Relaxed structures: Se

One point defect at a time was put into pure Se: Se vacancy; H interstitial; O interstitial. The perfect cell has 27 atoms. Its lattice was held, and the atoms relaxed.

A neutral Se vacancy in Se (P3221), 27-atom cell, relaxed in r2SCAN+D3(BJ):
{"group": "C2", "cell": {"a": 12.529, "b": 12.974, "c": 9.018, "beta": 92.88}, "sites": [["Se", "2a", 0, 0.4656, 0], ["Se", "2a", 0, 0.7873, 0], ["Se", "4c", 0.0203, 0.1874, 0.6294], ["Se", "4c", 0.0211, 0.8472, 0.6299], ["Se", "4c", 0.0231, 0.5242, 0.6315], ["Se", "4c", 0.1172, 0.0193, 0.0225], ["Se", "4c", 0.1468, 0.3509, 0.0389], ["Se", "4c", 0.1515, 0.6766, 0.0418], ["Se", "4c", 0.1691, 0.9626, 0.6582], ["Se", "4c", 0.1711, 0.2981, 0.6649], ["Se", "4c", 0.1731, 0.6367, 0.6762], ["Se", "4c", 0.1765, 0.0164, 0.2683], ["Se", "4c", 0.1801, 0.3529, 0.3002], ["Se", "4c", 0.1821, 0.6821, 0.3049]]}

A neutral H interstitial in Se (P3221), 27-atom cell, spin-polarized, relaxed in r2SCAN+D3(BJ):
28
Lattice="-6.487 -3.7453 5.0215 0 -7.4906 -5.0215 6.487 -3.7453 5.0215" pbc="T T T"
Se 1.002 -7.438 -2.599
H -2.068 -8.114 -1.511
Se 3.785 -8.38 -0.885
Se -0.22 -8.48 -0.808
Se 1.652 -4.638 -0.826
Se 1.458 -10.318 0.649
Se 5.819 -10.514 0.847
Se -2.618 -10.419 0.815
Se 3.793 -6.72 0.825
Se 1.656 -2.933 0.824
Se -0.42 -6.756 0.863
Se -1.154 -11.281 2.492
Se 5.244 -7.601 2.503
Se -3.355 -7.54 2.544
Se -1.23 -3.83 2.465
Se 3.127 -3.78 2.483
Se 1.021 -7.603 2.564
Se 3.172 -11.4 2.706
Se 1.608 -4.568 4.147
Se -0.49 -8.425 4.216
Se 3.782 -8.439 4.189
Se 5.929 -4.693 4.173
Se -2.675 -4.636 4.179
Se 1.583 -12.114 4.302
Se 3.765 -6.705 5.837
Se 1.644 -10.4 5.94
Se -0.517 -6.694 5.857
Se 0.918 -7.504 7.572

A neutral O interstitial in Se (P3221), 27-atom cell, relaxed in r2SCAN+D3(BJ):
28
Lattice="-6.487 -3.7453 5.0215 0 -7.4906 -5.0215 6.487 -3.7453 5.0215" pbc="T T T"
Se 0.958 -7.443 -2.562
Se 3.814 -8.346 -0.854
Se 1.759 -4.644 -0.929
Se -0.507 -8.13 -0.826
Se 1.629 -10.558 0.714
Se -2.64 -10.398 0.826
Se 5.988 -10.316 0.786
Se 3.861 -6.645 0.816
Se -0.3 -6.476 0.828
Se 1.523 -3.106 0.849
Se 3.141 -11.186 2.441
Se -3.315 -7.364 2.435
Se 3.162 -3.786 2.447
Se -1.182 -11.32 2.48
Se 1.059 -7.59 2.455
Se 5.329 -7.481 2.505
Se -1.405 -4.148 2.597
O -0.55 -2.926 3.291
Se 1.714 -12.074 4.144
Se -0.496 -8.363 4.082
Se 1.852 -4.816 4.134
Se 3.851 -8.371 4.16
Se 5.909 -4.551 4.171
Se -3.069 -4.673 4.389
Se 1.636 -10.36 5.794
Se -0.512 -6.672 5.765
Se 3.721 -6.737 5.87
Se 0.904 -7.513 7.491

A neutral O interstitial in Se (P3221), 27-atom cell, relaxed in PBE+D3(BJ) (doubtful: it relaxed to a cell whose proportions differ from the given one's by over 8%):
28
Lattice="-6.1007 -3.5223 5.1294 0 -7.0445 -5.1294 6.1007 -3.5223 5.1294" pbc="T T T"
Se 1.015 -6.953 -2.576
Se 3.555 -7.946 -0.888
Se 1.591 -4.414 -0.9
Se -0.495 -7.79 -0.839
Se 1.558 -9.786 0.8
Se -2.564 -9.727 0.848
Se 5.585 -9.677 0.837
Se 3.563 -6.197 0.816
Se -0.425 -6.059 0.822
Se 1.517 -2.788 0.885
Se -1.034 -10.609 2.533
Se 1.043 -7.07 2.521
Se 5.051 -7.059 2.547
Se -3.007 -7.008 2.503
Se -1.352 -3.865 2.522
Se 3.103 -3.609 2.549
Se 3.075 -10.578 2.56
O -0.339 -2.634 3.071
Se -0.5 -7.924 4.217
Se 3.507 -7.946 4.217
Se 1.535 -11.446 4.259
Se 1.627 -4.526 4.269
Se 5.553 -4.413 4.299
Se -2.845 -4.522 4.444
Se 1.517 -9.703 5.95
Se 3.342 -6.186 5.904
Se -0.539 -6.207 5.951
Se 0.944 -7.084 7.691
